Crystal record: Y2AsBi (P4/mmm)

Y2AsBi was modelled from Y2AsSb (P4/mmm) by replacing Sb by Bi.

We optimised the atoms and lattice with plane-wave r2SCAN in VASP, keeping the symmetry. We then ran RPA@r2SCAN (VASP) on the result. For comparison we relaxed it with PBEsol (VASP) and the machine-learned potential SevenNet-0.

Computing times, on virtual CPUs of a shared Intel Xeon server
Method | k-points | One run
r2SCAN (VASP) | 9×9×6 | not given
r2SCAN (GPAW) | 9×9×6 | 3.1 min on 2 CPUs
PBEsol (VASP) | 9×9×6 | not given
r2SCAN+rVV10 (VASP) | 9×9×6 | not given
MS-B86bl (VASP) | 9×9×6 | not given
HSE06 (VASP) | 8×8×6 | not given
sX-LDA (VASP) | 8×8×6 | not given
RPA@r2SCAN (VASP) | n/a | not given
SevenNet-0 | n/a | under 1 s on 1 CPU
One run is the wall time to compute the 4-atom cell from scratch, at fixed geometry with those k-points, plus any analysis of its bands, orbitals and charges, which differs between methods. HSE06 (VASP) takes its exact exchange from every second k-point along each axis. sX-LDA (VASP) takes its exact exchange from every second k-point along each axis. The RPA's time for a cell covers about twenty starts of its program, on the primitive cell and several k-meshes, which count as one run.

The RPA's numerical error is about 5 meV per atom in a crystal with a clear gap and 15 in one without, or at times three times that, so it doesn't resolve smaller differences. The density of states is a broadened average over interpolated bands, and can be 20% or more from the value at the Fermi level itself.

Property | r2SCAN | PBEsol | RPA@r2SCAN | SevenNet-0
Formation energy (eV/atom) | −1.403 | −1.184 | −1.339 | −1.127
Volume per atom (Å³) | 28.21 | 27.14 | n/a | 28.69
Bulk modulus (GPa) | n/a | n/a | n/a | 66
Density of states at E_F (states/eV per atom) | 0.08 | 0.12 | n/a | n/a

It has no band gap in r2SCAN, and the states at the Fermi level are mainly Y d and Bi p. It has none in HSE06 or sX-LDA either.

At 0 K, SevenNet-0 finds no imaginary vibration in a supercell of 32 atoms.

{"space_group": "P4/mmm (No. 123)", "abc_angstrom": [4.304, 4.304, 6.091], "angles": [90, 90, 90], "sites": [["As", "1c", 0.5, 0.5, 0], ["Y", "1a", 0, 0, 0], ["Y", "1d", 0.5, 0.5, 0.5], ["Bi", "1b", 0, 0, 0.5]]}